Cd5HgS4Se2 (C2)

This crystal was derived from Hg3S2Se (C2; itself made from HgS by substitution) by replacing 83.3% of the Hg by Cd in an ordered pattern.

How was it computed?
We optimised the atoms and lattice with plane-wave rVV10 in our DFT code, keeping the symmetry. We then ran the hybrid HISS+SOC (our DFT code) on the result. For comparison we relaxed it with the hybrid HSE06+D3(BJ) (our DFT code).

Computing times, on virtual CPUs of a shared AMD EPYC server
Method | k-points | One run
rVV10 (our DFT code) | 6×4×6 | 2.4 min on 1 CPU
r2SCAN+D3(BJ) (our DFT code) | 6×4×6 | 1.9 min on 1 CPU
HISS+SOC (our DFT code) | 3×2×3 | 5.4 min on 6 CPUs
HSE06+D3(BJ) (our DFT code) | 4×2×4 | 87 s on 2 CPUs
HSE06+D3(BJ) (VASP) | 3×2×3 | not given
One run is the wall time to compute the 12-atom cell from scratch, at fixed geometry with those k-points, plus any analysis of its bands, orbitals and charges, which differs between methods. Semilocal runs correct the energies, forces and stresses of HSE06+D3(BJ) (our DFT code) for a coarse k-mesh, and a single run's time leaves them out.

The formation energy's elemental references include the S8 molecule. HSE06+D3(BJ) (our DFT code): In tests on layered crystals, this functional made a layer's own lattice about 1% too small, and put the layers about 3% too close. HISS is a doubly range-separated hybrid on PBE, with exact exchange only at middle range. The HSE06+D3(BJ) k-mesh is coarse, which can put its gap about 0.05 eV off. The geometry comes from the rVV10 functional, which tends to make lattice constants too large, by up to about 3%.

What does the calculation predict?
Property | rVV10 | HSE06+D3(BJ) | HISS+SOC
Band gap (eV) | 0.52 | 1.60 | 1.70
Formation energy (eV/atom) | −0.523 | −0.641 | n/a
Volume per atom (Å³) | 24.16 | 21.79 | n/a
Bulk modulus (GPa) | 35 | n/a | n/a
Harmonic-mean electron mass (m_e) | 0.177 | 0.161 | n/a

In rVV10 the gap is indirect; the valence edge is mainly Se p.

What is known of its stability?
At 0 K, rVV10 finds no imaginary vibration at the zone centre. Its rVV10 energy of mixing from Hg3S2Se and Cd3S2Se in the C2 structure is +6 meV/atom.

Where are the atoms?
The crystal is monoclinic (C2). Its primitive cell in extended XYZ format, in Å:
12
Lattice="0 4.0902 0 -7.2598 0 0.1384 3.4505 -2.0451 9.6989" pbc="T T T"
S -5.631 3.216 3.426
S -1.94 1.175 3.242
S 1.761 1.175 6.526
S -1.808 -0.875 6.481
Se -3.663 3.92 0.087
Se -3.776 -0.17 9.82
Cd 1.284 -0.815 8.062
Cd -2.384 1.288 8.097
Cd -5.055 1.288 1.81
Cd -1.464 3.276 1.706
Cd -0.09 1.594 4.884
Hg -3.72 -0.757 4.953